Relaxed structures: HfSe2

The crystal structure of HfSe2 was changed from Pnma to pyrite, octahedral (1T) or trigonal prismatic (2H). The composition was held, and the atoms and the lattice relaxed within each structure's symmetry.

HfSe2 (Pnma), relaxed in r2SCAN+D3(BJ) (VASP):
{"group": "Pnma", "cell": {"a": 7.11, "b": 4.0, "c": 8.601}, "sites": [["Hf", "4c", 0.2479, 0.25, 0.8871], ["Se", "4c", 0.0195, 0.75, 0.6535], ["Se", "4c", 0.1387, 0.75, 0.0827]]}

HfSe2 (Pnma), relaxed in rev-vdW-DF2 (VASP):
{"group": "Pnma", "cell": {"a": 7.208, "b": 3.939, "c": 8.655}, "sites": [["Hf", "4c", 0.244, 0.25, 0.8817], ["Se", "4c", 0.0231, 0.75, 0.6535], ["Se", "4c", 0.1389, 0.75, 0.0812]]}

HfSe2 (Pnma), relaxed in optPBE-vdW (VASP):
{"group": "Pnma", "cell": {"a": 7.213, "b": 4.051, "c": 8.75}, "sites": [["Hf", "4c", 0.2483, 0.25, 0.8876], ["Se", "4c", 0.0187, 0.75, 0.6529], ["Se", "4c", 0.1388, 0.75, 0.0835]]}

HfSe2 (Pnma), relaxed in HSE06+D3(BJ) (VASP):
{"group": "Pnma", "cell": {"a": 7.08, "b": 3.873, "c": 8.483}, "sites": [["Hf", "4c", 0.2432, 0.25, 0.88], ["Se", "4c", 0.0247, 0.75, 0.6541], ["Se", "4c", 0.1387, 0.75, 0.0798]]}

HfSe2 (Pnma), relaxed in LDA (SIESTA):
{"group": "Pnma", "cell": {"a": 7.141, "b": 3.88, "c": 8.536}, "sites": [["Hf", "4c", 0.2425, 0.25, 0.8803], ["Se", "4c", 0.0244, 0.75, 0.6536], ["Se", "4c", 0.1389, 0.75, 0.0806]]}

HfSe2 (Pa-3), unstable to distortion according to a learned potential, relaxed in r2SCAN+D3(BJ) (VASP):
{"group": "Pa-3", "cell": {"a": 6.542}, "sites": [["Hf", "4a", 0, 0, 0], ["Se", "8c", 0.1498, 0.6498, 0.8502]]}

HfSe2 (Pa-3), unstable to distortion according to a learned potential, relaxed in rev-vdW-DF2 (VASP):
{"group": "Pa-3", "cell": {"a": 6.565}, "sites": [["Hf", "4a", 0, 0, 0], ["Se", "8c", 0.1479, 0.6479, 0.8521]]}

HfSe2 (Pa-3), unstable to distortion according to a learned potential, relaxed in optPBE-vdW (VASP):
{"group": "Pa-3", "cell": {"a": 6.628}, "sites": [["Hf", "4a", 0, 0, 0], ["Se", "8c", 0.149, 0.649, 0.851]]}

HfSe2 (Pa-3), unstable to distortion according to a learned potential, relaxed in HSE06+D3(BJ) (VASP):
{"group": "Pa-3", "cell": {"a": 6.478}, "sites": [["Hf", "4a", 0, 0, 0], ["Se", "8c", 0.1493, 0.6493, 0.8507]]}

HfSe2 (Pa-3), unstable to distortion according to a learned potential, relaxed in LDA (SIESTA):
{"group": "Pa-3", "cell": {"a": 6.469}, "sites": [["Hf", "4a", 0, 0, 0], ["Se", "8c", 0.1458, 0.6458, 0.8542]]}

HfSe2 (P-3m1), relaxed in r2SCAN+D3(BJ) (VASP):
{"group": "P-3m1", "cell": {"a": 3.745, "c": 6.198}, "sites": [["Hf", "1a", 0, 0, 0], ["Se", "2d", "1/3", "2/3", 0.2506]]}

HfSe2 (P-3m1), relaxed in optPBE-vdW (VASP):
{"group": "P-3m1", "cell": {"a": 3.784, "c": 6.363}, "sites": [["Hf", "1a", 0, 0, 0], ["Se", "2d", "1/3", "2/3", 0.2482]]}

HfSe2 (P-3m1), relaxed in HSE06+D3(BJ) (VASP):
{"group": "P-3m1", "cell": {"a": 3.687, "c": 5.962}, "sites": [["Hf", "1a", 0, 0, 0], ["Se", "2d", "1/3", "2/3", 0.2624]]}

HfSe2 (P-3m1), relaxed in LDA (SIESTA):
{"group": "P-3m1", "cell": {"a": 3.681, "c": 5.949}, "sites": [["Hf", "1a", 0, 0, 0], ["Se", "2d", "1/3", "2/3", 0.2637]]}

HfSe2 (P63/mmc), relaxed in r2SCAN+D3(BJ) (VASP):
{"group": "P6_3/mmc", "cell": {"a": 3.648, "c": 13.085}, "sites": [["Hf", "2c", "1/3", "2/3", 0.25], ["Se", "4f", "1/3", "2/3", 0.6231]]}

HfSe2 (P63/mmc), relaxed in optPBE-vdW (VASP):
{"group": "P6_3/mmc", "cell": {"a": 3.689, "c": 13.415}, "sites": [["Hf", "2c", "1/3", "2/3", 0.25], ["Se", "4f", "1/3", "2/3", 0.6243]]}

HfSe2 (P63/mmc), relaxed in HSE06+D3(BJ) (VASP):
{"group": "P6_3/mmc", "cell": {"a": 3.603, "c": 12.592}, "sites": [["Hf", "2c", "1/3", "2/3", 0.25], ["Se", "4f", "1/3", "2/3", 0.6184]]}

HfSe2 (P63/mmc), relaxed in LDA (SIESTA):
{"group": "P6_3/mmc", "cell": {"a": 3.599, "c": 12.463}, "sites": [["Hf", "2c", "1/3", "2/3", 0.25], ["Se", "4f", "1/3", "2/3", 0.6164]]}
